Relaxed structures: SiSe2

In SiSe2, one Si atom in 12 was replaced by Mg, Cd or Pt. All runs used one cell of 36 atoms, in which the atoms and the lattice relaxed.

Mg substituting for Si in SiSe2 (Ibam), 1 in 12, spin-polarized, relaxed in r2SCAN+D3(BJ):
36
Lattice="-2.8135 -5.0867 -8.8332 2.8135 5.0867 -8.8332 5.5998 -10.1536 0" pbc="T T T"
Si 0 0 -16.3
Si 2.8 -5.077 -16.13
Se 4.019 -6.329 -14.659
Se 1.581 -3.825 -14.659
Mg 0 0 -13.304
Si 2.8 -5.077 -13.186
Se 1.509 -6.251 -11.719
Se 4.091 -3.903 -11.719
Se 4.258 -8.861 -11.554
Se 1.342 -1.293 -11.554
Si 0 0 -10.322
Si 2.8 -5.077 -10.243
Se -1.56 -6.316 -8.973
Se 7.16 -3.838 -8.973
Se 4.366 -11.402 -8.826
Se 1.264 -8.972 -8.769
Se 4.032 -6.314 -8.771
Se 1.568 -3.839 -8.771
Se 4.335 -1.181 -8.769
Se 1.234 1.248 -8.826
Si 0 0 -7.391
Si 2.8 -5.077 -7.31
Se 7.071 -6.349 -6.227
Se -1.471 -3.804 -6.227
Se 4.316 -8.957 -5.928
Se 1.284 -1.197 -5.928
Se 1.513 -6.257 -5.825
Se 4.087 -3.896 -5.825
Si 0 0 -4.481
Si 2.8 -5.077 -4.355
Se 4.363 -11.403 -3.032
Se 1.236 1.25 -3.032
Se 4.059 -6.285 -2.882
Se 1.541 -3.869 -2.882
Si 0 0 -1.573
Si 2.8 -5.077 -1.403

Mg substituting for Si in SiSe2 (Ibam), 1 in 12, spin-polarized, relaxed in rVV10 (doubtful):
36
Lattice="-2.7906 -5.0136 -8.9826 2.7906 5.0136 -8.9826 5.5946 -10.0301 0" pbc="T T T"
Si 0 0 -16.555
Si 2.797 -5.015 -16.402
Se 4.054 -6.279 -14.908
Se 1.541 -3.751 -14.908
Mg 0 0 -13.527
Si 2.797 -5.015 -13.412
Se 7.131 -6.292 -12.066
Se -1.536 -3.738 -12.066
Se 1.476 -6.202 -11.919
Se 4.118 -3.828 -11.919
Se 4.235 -8.708 -11.765
Se 1.36 -1.322 -11.765
Si 0 0 -10.514
Si 2.797 -5.015 -10.416
Se -1.503 -6.25 -9.122
Se 7.097 -3.781 -9.122
Se 4.337 -11.296 -8.982
Se 1.257 1.266 -8.982
Se 1.313 -8.822 -8.918
Se 4.064 -6.263 -8.918
Se 1.53 -3.767 -8.918
Se 4.282 -1.208 -8.918
Si 0 0 -7.527
Si 2.797 -5.015 -7.433
Se 7.036 -6.334 -6.31
Se -1.442 -3.697 -6.31
Se 4.284 -8.819 -6.031
Se 1.31 -1.212 -6.031
Se 1.49 -6.218 -5.922
Se 4.105 -3.812 -5.922
Si 0 0 -4.557
Si 2.797 -5.015 -4.43
Se 4.097 -6.225 -2.931
Se 1.497 -3.805 -2.931
Si 0 0 -1.591
Si 2.797 -5.015 -1.425

Cd substituting for Si in SiSe2 (Ibam), 1 in 12, spin-polarized, relaxed in r2SCAN+D3(BJ):
36
Lattice="-2.8084 -4.9546 -8.8922 2.8084 4.9546 -8.8922 5.7736 -9.9995 0" pbc="T T T"
Si 0 0 -16.554
Si 2.887 -5 -16.185
Se 4.15 -6.204 -14.71
Se 1.623 -3.795 -14.71
Cd 0 0 -13.41
Si 2.887 -5 -13.231
Se 1.608 -6.178 -11.749
Se 4.166 -3.821 -11.749
Se 4.394 -8.71 -11.569
Se 1.379 -1.289 -11.569
Si 0 0 -10.359
Si 2.887 -5 -10.26
Se -1.535 -6.171 -9.155
Se 7.309 -3.828 -9.155
Se 4.514 -11.24 -8.876
Se 1.259 1.24 -8.876
Se 1.328 -8.743 -8.779
Se 4.154 -6.193 -8.779
Se 1.62 -3.806 -8.779
Se 4.445 -1.257 -8.779
Si 0 0 -7.453
Si 2.887 -5 -7.305
Se 7.267 -6.335 -6.384
Se -1.494 -3.665 -6.384
Se 4.498 -8.782 -6.006
Se 1.275 -1.217 -6.006
Se 1.64 -6.216 -5.814
Se 4.134 -3.784 -5.814
Si 0 0 -4.568
Si 2.887 -5 -4.342
Se 4.53 -11.251 -3.136
Se 1.243 1.252 -3.136
Se 4.193 -6.15 -2.856
Se 1.581 -3.85 -2.856
Si 0 0 -1.678
Si 2.887 -5 -1.365

Cd substituting for Si in SiSe2 (Ibam), 1 in 12, spin-polarized, relaxed in rVV10:
36
Lattice="-2.7897 -4.9658 -9.0404 2.7897 4.9658 -9.0404 5.6562 -9.9773 0" pbc="T T T"
Si 0 0 -16.813
Si 2.828 -4.989 -16.458
Se 4.105 -6.227 -14.957
Se 1.551 -3.751 -14.957
Cd 0 0 -13.645
Si 2.828 -4.989 -13.456
Se 7.181 -6.288 -12.221
Se -1.524 -3.689 -12.221
Se 1.517 -6.179 -11.952
Se 4.139 -3.798 -11.952
Se 4.267 -8.649 -11.766
Se 1.389 -1.328 -11.766
Si 0 0 -10.541
Si 2.828 -4.989 -10.436
Se -1.497 -6.207 -9.301
Se 7.153 -3.77 -9.301
Se 4.371 -11.233 -9.018
Se 1.285 1.256 -9.018
Se 1.321 -8.73 -8.926
Se 4.105 -6.219 -8.93
Se 1.552 -3.759 -8.93
Se 4.336 -1.248 -8.926
Si 0 0 -7.575
Si 2.828 -4.989 -7.431
Se 7.096 -6.339 -6.501
Se -1.44 -3.638 -6.501
Se 4.356 -8.742 -6.096
Se 1.301 -1.235 -6.096
Se 1.539 -6.206 -5.911
Se 4.117 -3.771 -5.911
Si 0 0 -4.635
Si 2.828 -4.989 -4.414
Se 4.145 -6.175 -2.903
Se 1.511 -3.803 -2.903
Si 0 0 -1.699
Si 2.828 -4.989 -1.388

Pt substituting for Si in SiSe2 (Ibam), 1 in 12, relaxed in r2SCAN+D3(BJ):
36
Lattice="-2.9461 -4.8045 -8.9572 2.9461 4.8045 -8.9572 5.9034 -9.6162 0" pbc="T T T"
Si 0 0 -16.635
Si 2.952 -4.808 -16.479
Se 4.252 -5.964 -14.992
Se 1.651 -3.652 -14.992
Si 2.952 -4.808 -13.507
Pt 0 0 -13.368
Se 1.743 -6.052 -12.009
Se 4.16 -3.564 -12.009
Se 7.536 -6.005 -11.948
Se -1.633 -3.611 -11.948
Se 4.697 -8.487 -11.648
Se 1.207 -1.129 -11.648
Si 2.952 -4.808 -10.513
Si 0 0 -10.109
Se -1.682 -6.046 -9.103
Se 7.585 -3.57 -9.103
Se 1.265 -8.42 -9.019
Se 4.255 -5.956 -9.022
Se 1.648 -3.66 -9.022
Se 4.639 -1.196 -9.019
Se 4.592 -10.813 -8.686
Se 1.311 1.197 -8.686
Si 2.952 -4.808 -7.528
Si 0 0 -7.27
Se 7.618 -5.907 -6.13
Se -1.714 -3.709 -6.13
Se 1.69 -6 -6.037
Se 4.214 -3.616 -6.037
Se 4.668 -8.351 -5.842
Se 1.235 -1.265 -5.842
Si 2.952 -4.808 -4.541
Si 0 0 -4.41
Se 4.253 -5.957 -3.049
Se 1.65 -3.66 -3.049
Si 2.952 -4.808 -1.556
Si 0 0 -1.57

Pt substituting for Si in SiSe2 (Ibam), 1 in 12, relaxed in rVV10:
36
Lattice="-2.9103 -4.7989 -9.102 2.9103 4.7989 -9.102 5.8318 -9.6049 0" pbc="T T T"
Si 0 0 -16.885
Si 2.916 -4.802 -16.761
Se 4.247 -5.972 -15.251
Se 1.585 -3.633 -15.251
Si 2.916 -4.802 -13.742
Pt 0 0 -13.568
Se 1.693 -6.077 -12.22
Se 4.138 -3.528 -12.22
Se 7.398 -6.015 -12.127
Se -1.566 -3.59 -12.127
Se 4.59 -8.457 -11.818
Se 1.241 -1.148 -11.818
Si 2.916 -4.802 -10.698
Si 0 0 -10.26
Se 1.293 -8.392 -9.18
Se -1.622 -6.061 -9.237
Se 4.246 -5.969 -9.185
Se 1.586 -3.636 -9.185
Se 7.454 -3.544 -9.237
Se 4.539 -1.213 -9.18
Se 4.497 -10.825 -8.807
Se 1.334 1.22 -8.807
Si 2.916 -4.802 -7.666
Si 0 0 -7.373
Se 1.622 -6.006 -6.151
Se 7.481 -5.926 -6.215
Se -1.649 -3.679 -6.215
Se 4.21 -3.599 -6.151
Se 4.578 -8.313 -5.918
Se 1.253 -1.291 -5.918
Si 2.916 -4.802 -4.63
Si 0 0 -4.464
Se 4.247 -5.966 -3.114
Se 1.585 -3.639 -3.114
Si 2.916 -4.802 -1.597
Si 0 0 -1.581
